Relaxed structures: Sr4ZnCdGe4O2S12

In Sr4ZnCdGe4O2S12, every Ge atom was replaced by Si, Sn or Pb. Each began in the structure of Sr4ZnCdGe4O2S12, and the atoms and the lattice relaxed within its symmetry.

Sr4ZnCdGe4O2S12 (P-4), relaxed in r2SCAN+rVV10:
{"group": "P-4", "cell": {"a": 9.498, "c": 6.189}, "sites": [["Cd", "1a", 0, 0, 0], ["Ge", "4h", 0.1277, 0.376, 0.087], ["O", "2g", 0, 0.5, 0.2054], ["S", "4h", 0.0663, 0.1848, 0.2668], ["S", "4h", 0.1319, 0.3622, 0.7403], ["S", "4h", 0.3264, 0.4408, 0.2468], ["Sr", "4h", 0.1598, 0.6531, 0.5054], ["Zn", "1c", 0.5, 0.5, 0]]}

Sr4ZnCdGe4O2S12 (P-4), relaxed in HSE12s:
{"group": "P-4", "cell": {"a": 9.556, "c": 6.229}, "sites": [["Cd", "1a", 0, 0, 0], ["Ge", "4h", 0.1263, 0.3778, 0.0832], ["O", "2g", 0, 0.5, 0.1956], ["S", "4h", 0.066, 0.1879, 0.2607], ["S", "4h", 0.1312, 0.3643, 0.7391], ["S", "4h", 0.3226, 0.4415, 0.2433], ["Sr", "4h", 0.1611, 0.6554, 0.5059], ["Zn", "1c", 0.5, 0.5, 0]]}

Sr4ZnCdSi4O2S12 (P-4), relaxed in PBEsol:
{"group": "P-4", "cell": {"a": 9.36, "c": 6.11}, "sites": [["Cd", "1a", 0, 0, 0], ["O", "2g", 0, 0.5, 0.1748], ["S", "4h", 0.0633, 0.1931, 0.2595], ["S", "4h", 0.1326, 0.3624, 0.7453], ["S", "4h", 0.3177, 0.4435, 0.24], ["Si", "4h", 0.1224, 0.381, 0.0836], ["Sr", "4h", 0.1633, 0.6562, 0.5169], ["Zn", "1c", 0.5, 0.5, 0]]}

Sr4ZnCdSi4O2S12 (P-4), relaxed in r2SCAN:
{"group": "P-4", "cell": {"a": 9.427, "c": 6.201}, "sites": [["Cd", "1a", 0, 0, 0], ["O", "2g", 0, 0.5, 0.1676], ["S", "4h", 0.0621, 0.1959, 0.2542], ["S", "4h", 0.1325, 0.3629, 0.7497], ["S", "4h", 0.3152, 0.4452, 0.2348], ["Si", "4h", 0.1213, 0.3824, 0.082], ["Sr", "4h", 0.165, 0.658, 0.5188], ["Zn", "1c", 0.5, 0.5, 0]]}

Sr4ZnCdSi4O2S12 (P-4), relaxed in r2SCAN+rVV10:
{"group": "P-4", "cell": {"a": 9.377, "c": 6.16}, "sites": [["Cd", "1a", 0, 0, 0], ["O", "2g", 0, 0.5, 0.1727], ["S", "4h", 0.0624, 0.1943, 0.2579], ["S", "4h", 0.1329, 0.3621, 0.7507], ["S", "4h", 0.3167, 0.4446, 0.2379], ["Si", "4h", 0.1218, 0.3816, 0.085], ["Sr", "4h", 0.1639, 0.6567, 0.5186], ["Zn", "1c", 0.5, 0.5, 0]]}

Sr4ZnCdSn4O2S12 (P-4), relaxed in PBEsol:
{"group": "P-4", "cell": {"a": 9.708, "c": 6.304}, "sites": [["Cd", "1a", 0, 0, 0], ["O", "2g", 0, 0.5, 0.2221], ["S", "4h", 0.0675, 0.1708, 0.2751], ["S", "4h", 0.1323, 0.3631, 0.7062], ["S", "4h", 0.3398, 0.4398, 0.2558], ["Sn", "4h", 0.1352, 0.3689, 0.0773], ["Sr", "4h", 0.1574, 0.652, 0.494], ["Zn", "1c", 0.5, 0.5, 0]]}

Sr4ZnCdSn4O2S12 (P-4), relaxed in r2SCAN:
{"group": "P-4", "cell": {"a": 9.791, "c": 6.4}, "sites": [["Cd", "1a", 0, 0, 0], ["O", "2g", 0, 0.5, 0.2164], ["S", "4h", 0.0675, 0.1731, 0.2693], ["S", "4h", 0.1321, 0.3643, 0.712], ["S", "4h", 0.3376, 0.4408, 0.2503], ["Sn", "4h", 0.1342, 0.3703, 0.0769], ["Sr", "4h", 0.1584, 0.6535, 0.4941], ["Zn", "1c", 0.5, 0.5, 0]]}

Sr4ZnCdSn4O2S12 (P-4), relaxed in r2SCAN+rVV10:
{"group": "P-4", "cell": {"a": 9.732, "c": 6.362}, "sites": [["Cd", "1a", 0, 0, 0], ["O", "2g", 0, 0.5, 0.2193], ["S", "4h", 0.0672, 0.1718, 0.2726], ["S", "4h", 0.1324, 0.3636, 0.7118], ["S", "4h", 0.3388, 0.4402, 0.2531], ["Sn", "4h", 0.1346, 0.3694, 0.0784], ["Sr", "4h", 0.1582, 0.6528, 0.4945], ["Zn", "1c", 0.5, 0.5, 0]]}

Sr4ZnCdPb4O2S12 (P-4), relaxed in PBEsol:
{"group": "P-4", "cell": {"a": 9.795, "c": 6.372}, "sites": [["Cd", "1a", 0, 0, 0], ["O", "2g", 0, 0.5, 0.2353], ["Pb", "4h", 0.1392, 0.365, 0.0702], ["S", "4h", 0.0681, 0.1648, 0.2802], ["S", "4h", 0.1321, 0.3603, 0.6892], ["S", "4h", 0.3466, 0.4393, 0.26], ["Sr", "4h", 0.1549, 0.6491, 0.4873], ["Zn", "1c", 0.5, 0.5, 0]]}

Sr4ZnCdPb4O2S12 (P-4), relaxed in r2SCAN:
{"group": "P-4", "cell": {"a": 9.884, "c": 6.48}, "sites": [["Cd", "1a", 0, 0, 0], ["O", "2g", 0, 0.5, 0.2311], ["Pb", "4h", 0.1382, 0.3666, 0.0699], ["S", "4h", 0.0684, 0.167, 0.2736], ["S", "4h", 0.1321, 0.3626, 0.6955], ["S", "4h", 0.3441, 0.4406, 0.254], ["Sr", "4h", 0.1554, 0.6507, 0.4868], ["Zn", "1c", 0.5, 0.5, 0]]}

Sr4ZnCdPb4O2S12 (P-4), relaxed in r2SCAN+rVV10:
{"group": "P-4", "cell": {"a": 9.82, "c": 6.44}, "sites": [["Cd", "1a", 0, 0, 0], ["O", "2g", 0, 0.5, 0.2332], ["Pb", "4h", 0.1384, 0.3657, 0.0709], ["S", "4h", 0.0679, 0.1658, 0.2769], ["S", "4h", 0.1322, 0.3618, 0.6949], ["S", "4h", 0.3453, 0.4398, 0.2567], ["Sr", "4h", 0.1557, 0.6502, 0.4874], ["Zn", "1c", 0.5, 0.5, 0]]}

Sr4ZnCdPb4O2S12 (P-4), relaxed in HSE12s:
{"group": "P-4", "cell": {"a": 9.878, "c": 6.464}, "sites": [["Cd", "1a", 0, 0, 0], ["O", "2g", 0, 0.5, 0.2247], ["Pb", "4h", 0.1378, 0.3675, 0.0708], ["S", "4h", 0.0687, 0.1689, 0.2709], ["S", "4h", 0.132, 0.3641, 0.6989], ["S", "4h", 0.3413, 0.4412, 0.2541], ["Sr", "4h", 0.1548, 0.6513, 0.4865], ["Zn", "1c", 0.5, 0.5, 0]]}

Sr4ZnCdSn4O2S12 (P-4), held on the lattice of Sr4ZnCdGe4O2S12, relaxed in HSE06:
{"group": "P-4", "cell": {"a": 9.575, "c": 6.239}, "sites": [["Cd", "1a", 0, 0, 0], ["O", "2g", 0, 0.5, 0.2202], ["S", "4h", 0.0671, 0.1698, 0.2786], ["S", "4h", 0.1334, 0.3625, 0.7102], ["S", "4h", 0.3402, 0.4391, 0.2597], ["Sn", "4h", 0.1358, 0.3676, 0.0804], ["Sr", "4h", 0.1576, 0.652, 0.4956], ["Zn", "1c", 0.5, 0.5, 0]]}

Sr4ZnCdSn4O2S12 (P-4), held on the lattice of Sr4ZnCdGe4O2S12, relaxed in PBEsol:
{"group": "P-4", "cell": {"a": 9.482, "c": 6.137}, "sites": [["Cd", "1a", 0, 0, 0], ["O", "2g", 0, 0.5, 0.2283], ["S", "4h", 0.0665, 0.1665, 0.2868], ["S", "4h", 0.134, 0.3603, 0.7042], ["S", "4h", 0.3439, 0.4386, 0.2657], ["Sn", "4h", 0.1372, 0.3656, 0.0816], ["Sr", "4h", 0.1569, 0.6502, 0.4958], ["Zn", "1c", 0.5, 0.5, 0]]}

Sr4ZnCdSn4O2S12 (P-4), held on the lattice of Sr4ZnCdGe4O2S12, relaxed in r2SCAN:
{"group": "P-4", "cell": {"a": 9.551, "c": 6.228}, "sites": [["Cd", "1a", 0, 0, 0], ["O", "2g", 0, 0.5, 0.2239], ["S", "4h", 0.0667, 0.1687, 0.2806], ["S", "4h", 0.1336, 0.3618, 0.71], ["S", "4h", 0.3417, 0.4392, 0.2599], ["Sn", "4h", 0.136, 0.367, 0.0812], ["Sr", "4h", 0.1576, 0.6514, 0.4958], ["Zn", "1c", 0.5, 0.5, 0]]}

Sr4ZnCdSn4O2S12 (P-4), held on the lattice of Sr4ZnCdGe4O2S12, relaxed in r2SCAN+rVV10:
{"group": "P-4", "cell": {"a": 9.499, "c": 6.19}, "sites": [["Cd", "1a", 0, 0, 0], ["O", "2g", 0, 0.5, 0.2258], ["S", "4h", 0.0663, 0.1676, 0.2835], ["S", "4h", 0.134, 0.3612, 0.7094], ["S", "4h", 0.3427, 0.4389, 0.2623], ["Sn", "4h", 0.1364, 0.3662, 0.0822], ["Sr", "4h", 0.1574, 0.6509, 0.496], ["Zn", "1c", 0.5, 0.5, 0]]}
